Relaxed structures: SnWTe4

The amount of Sb in SnWTe4 was varied, by putting it in place of one Te atom (next to 3 W) in cells of 24 and 6 atoms. In each cell the atoms and the lattice relaxed.

Sb substituting for Te (next to 3 W) in SnWTe4 (P-6m2), 6.25% Sb, relaxed in rev-vdW-DF2 (VASP):
{"group": "P3m1", "cell": {"a": 7.19, "c": 14.921}, "sites": [["Sb", "1a", 0, 0, 0.3768], ["Sn", "1a", 0, 0, 0.9793], ["Sn", "3d", 0.5055, 0.011, 0.0079], ["Te", "1a", 0, 0, 0.616], ["Te", "1b", "1/3", "2/3", 0.1571], ["Te", "1b", "1/3", "2/3", 0.8595], ["Te", "3d", 0.0013, 0.5007, 0.6185], ["Te", "3d", 0.2943, 0.1471, 0.1634], ["Te", "3d", 0.3463, 0.1732, 0.8401], ["Te", "3d", 0.5005, 0.001, 0.3773], ["W", "1b", "1/3", "2/3", 0.4969], ["W", "3d", 0.3362, 0.1681, 0.4977]]}

Sb substituting for Te (next to 3 W) in SnWTe4 (P-6m2), 25% Sb, relaxed in rev-vdW-DF2 (VASP):
6
Lattice="3.4773 0 0 -1.7386 3.0114 0 0 0 15.2336" pbc="T T T"
Sn 1.739 1.004 0.096
Te 0 2.008 2.63
Sb 1.739 1.004 5.61
W 0 2.008 7.552
Te 1.739 1.004 9.402
Te 0 2.008 12.794
